Relaxed structures: TiC

Hydrostatic pressure was applied to TiC. The atoms and the lattice relaxed at each pressure.

TiC (Fm-3m), relaxed in revTPSS (VASP):
{"group": "Fm-3m", "cell": {"a": 4.322}, "sites": [["C", "4b", 0, 0, 0.5], ["Ti", "4a", 0, 0, 0]]}

TiC (Fm-3m), at 3 GPa, relaxed in r2SCAN (VASP):
{"group": "Fm-3m", "cell": {"a": 4.317}, "sites": [["C", "4b", 0, 0, 0.5], ["Ti", "4a", 0, 0, 0]]}

TiC (Fm-3m), at 3 GPa, relaxed in revTPSS (VASP):
{"group": "Fm-3m", "cell": {"a": 4.306}, "sites": [["C", "4b", 0, 0, 0.5], ["Ti", "4a", 0, 0, 0]]}

TiC (Fm-3m), at 6 GPa, relaxed in r2SCAN (VASP):
{"group": "Fm-3m", "cell": {"a": 4.301}, "sites": [["C", "4b", 0, 0, 0.5], ["Ti", "4a", 0, 0, 0]]}

TiC (Fm-3m), at 6 GPa, relaxed in revTPSS (VASP):
{"group": "Fm-3m", "cell": {"a": 4.29}, "sites": [["C", "4b", 0, 0, 0.5], ["Ti", "4a", 0, 0, 0]]}

TiC (Fm-3m), at 6 GPa, relaxed in PBE (CP2K):
{"group": "Fm-3m", "cell": {"a": 4.303}, "sites": [["C", "4b", 0, 0, 0.5], ["Ti", "4a", 0, 0, 0]]}

TiC (Fm-3m), at 9 GPa, relaxed in r2SCAN (VASP):
{"group": "Fm-3m", "cell": {"a": 4.287}, "sites": [["C", "4b", 0, 0, 0.5], ["Ti", "4a", 0, 0, 0]]}

TiC (Fm-3m), at 9 GPa, relaxed in revTPSS (VASP):
{"group": "Fm-3m", "cell": {"a": 4.276}, "sites": [["C", "4b", 0, 0, 0.5], ["Ti", "4a", 0, 0, 0]]}

TiC (Fm-3m), at 9 GPa, relaxed in PBE (CP2K):
{"group": "Fm-3m", "cell": {"a": 4.288}, "sites": [["C", "4b", 0, 0, 0.5], ["Ti", "4a", 0, 0, 0]]}
